Orthorhombic Sc6Ir3NiPd2 from first principles

This crystal was built from Sc2RuPd (P4/mmm) by replacing Ru by Ir, then replacing 33.3% of the Pd by Ni in an ordered pattern.

Method
The geometry is from r2SCAN (our DFT code, 500 eV cutoff) under symmetry constraints. Values from the hybrid HSE06 (our DFT code), PBEsol (our DFT code) and the machine-learned potential PET-OMat-S follow a separate relaxation.

Computing times, on virtual CPUs of a shared AMD EPYC server
Method | k-points | One run
r2SCAN (our DFT code) | 8×5×8 | 2 min on 1 CPU
PBEsol (our DFT code) | 8×5×8 | 71 s on 1 CPU
TM (VASP) | 8×5×8 | not given
r2SCAN (our DFT code, second run) | 8×5×8 | 83 s on 1 CPU
HSE06 (our DFT code) | 8×5×8 | 43 s on 16 CPUs
PET-OMat-S | n/a | under 1 s on 1 CPU
One run is the wall time to compute the 12-atom cell from scratch, at fixed geometry with those k-points, plus any analysis of its bands, orbitals and charges, which differs between methods.

The properties listed below are for a state with no moment on Ni. HSE06 tends to make a metal's bands too wide and its moments too large, so a GGA is often nearer to measurement. The density of states is a broadened average over interpolated bands, and can be 20% or more from the value at the Fermi level itself.

Properties
Property | r2SCAN | HSE06 | PBEsol | PET-OMat-S
Formation energy (eV/atom) | −0.959 | −1.048 | −0.883 | −0.897
Volume per atom (Å³) | 16.87 | 16.88 | 16.48 | 17.17
Bulk modulus (GPa) | n/a | n/a | 149 | 128
Density of states within 0.4 eV of E_F (states/eV per atom) | 0.51 | 0.38 | 0.56 | n/a
Shear modulus (GPa) | n/a | n/a | 57 | 52
Debye temperature from elasticity (K) | n/a | n/a | 324 | 311

It has no band gap in r2SCAN. It has none in HSE06 either.

Stability
At 0 K, r2SCAN finds no imaginary vibration at the zone centre. Its r2SCAN energy of mixing from Sc2IrPd and Sc2IrNi in the P4/mmm structure is +7 meV/atom.

Structure
The crystal is orthorhombic (Cmmm). Its primitive cell in extended XYZ format, in Å:
12
Lattice="-3.184 -3.184 0 0 0 -6.6589 6.3649 -3.181 0" pbc="T T T"
Sc 0 0 -5.001
Sc 3.204 -3.204 -5.023
Sc -0.023 -3.161 -5.023
Sc 0 0 -1.658
Sc 3.204 -3.204 -1.635
Sc -0.023 -3.161 -1.635
Ir -1.592 -1.592 0
Ir 1.587 -4.771 0
Ir 1.594 -1.594 0
Ni -1.592 -1.592 -3.329
Pd 1.596 -4.78 -3.329
Pd 1.585 -1.585 -3.329